Relaxed structures: PtS

In PtS, a fraction x of the S atoms was replaced by Te. Every composition used one cell of 8 atoms with 4 of these sites, and the atoms and the lattice relaxed.

Pt4TeS3 (I-42m), relaxed in LDA (Quantum ESPRESSO):
{"group": "I-42m", "cell": {"a": 5.016, "c": 12.585}, "sites": [["Pt", "8i", 0.2376, 0.2376, 0.6311], ["S", "2b", 0, 0, 0.5], ["S", "4e", 0, 0, 0.2441], ["Te", "2a", 0, 0, 0]]}

Pt2TeS (Fmmm), relaxed in LDA (Quantum ESPRESSO) (doubtful: it relaxed to a cell whose proportions differ from the given one's by over 8%):
{"group": "Fmmm", "cell": {"a": 6.756, "b": 7.272, "c": 13.62}, "sites": [["Pt", "8c", 0, 0.25, 0.25], ["Pt", "8g", 0.1969, 0, 0], ["S", "8i", 0, 0, 0.1455], ["Te", "8i", 0, 0, 0.3837]]}

Pt4Te3S (I-42m), relaxed in LDA (Quantum ESPRESSO):
{"group": "I-42m", "cell": {"a": 5.31, "c": 13.405}, "sites": [["Pt", "8i", 0.2357, 0.2357, 0.3815], ["S", "2b", 0, 0, 0.5], ["Te", "2a", 0, 0, 0], ["Te", "4e", 0, 0, 0.2425]]}

PtTe (P42/mmc), relaxed in LDA (Quantum ESPRESSO):
{"group": "P4_2/mmc", "cell": {"a": 3.896, "c": 6.814}, "sites": [["Pt", "2c", 0, 0.5, 0], ["Te", "2e", 0, 0, 0.25]]}
